Crystal record: Hf4LiCu (Cmmm)

Hf4LiCu was modelled from Zr4PdCu (Cmmm) by replacing Pd by Li, then replacing Zr by Hf.

Method
We optimised the atoms and lattice with plane-wave r2SCAN in our DFT code, keeping the symmetry. For comparison we relaxed it with the hybrid HSE06 (our DFT code), PBEsol (our DFT code) and the machine-learned potential PET-OMat-S.

Computing times, on virtual CPUs of a shared AMD EPYC server
Method | k-points | One run
r2SCAN (our DFT code) | 10×10×9 | 1.8 min on 1 CPU
PBEsol (our DFT code) | 10×10×9 | 86 s on 1 CPU
SCAN+rVV10 (VASP) | 10×10×9 | not given
r2SCAN (our DFT code, second run) | 10×10×9 | 80 s on 1 CPU
HSE06 (our DFT code) | 8×8×7 | 74 s on 8 CPUs
PET-OMat-S | n/a | under 1 s on 1 CPU
One run is the wall time to compute the 6-atom cell from scratch, at fixed geometry with those k-points, plus any analysis of its bands, orbitals and charges, which differs between methods.

HSE06 tends to make a metal's bands too wide and its moments too large, so a GGA is often nearer to measurement. The density of states is a broadened average over interpolated bands, and can be 20% or more from the value at the Fermi level itself.

Structure
data_Hf4LiCu
_symmetry_space_group_name_H-M 'Cmmm'
_symmetry_Int_Tables_number 65
_cell_length_a 4.509
_cell_length_b 11.192
_cell_length_c 4.519
_cell_angle_alpha 90
_cell_angle_beta 90
_cell_angle_gamma 90
loop_
_atom_site_label
_atom_site_fract_x
_atom_site_fract_y
_atom_site_fract_z
Cu1 0 0.5 0.5
Hf1 0 0.34 0
Hf2 0 0.1575 0.5
Li1 0 0 0

Properties
Formation energy (eV/atom): r2SCAN gives 0.004, HSE06 gives 0.009, PBEsol gives −0.006, PET-OMat-S gives −0.015
Volume per atom (Å³): r2SCAN gives 19.00, HSE06 gives 19.51, PBEsol gives 18.48, PET-OMat-S gives 19.26
Bulk modulus (GPa): PBEsol gives 102, PET-OMat-S gives 86
Density of states at E_F (states/eV per atom): r2SCAN gives 0.55, HSE06 gives 0.48, PBEsol gives 0.55
Shear modulus (GPa): PBEsol gives 55, PET-OMat-S gives 41
Debye temperature from elasticity (K): PBEsol gives 271, PET-OMat-S gives 237
Highest phonon at Γ (cm⁻¹): r2SCAN gives 435, HSE06 gives 434, PBEsol gives 438, PET-OMat-S gives 409

It has no band gap in r2SCAN. It has none in HSE06 either.

Stability
At 0 K, r2SCAN finds no imaginary vibration at the zone centre.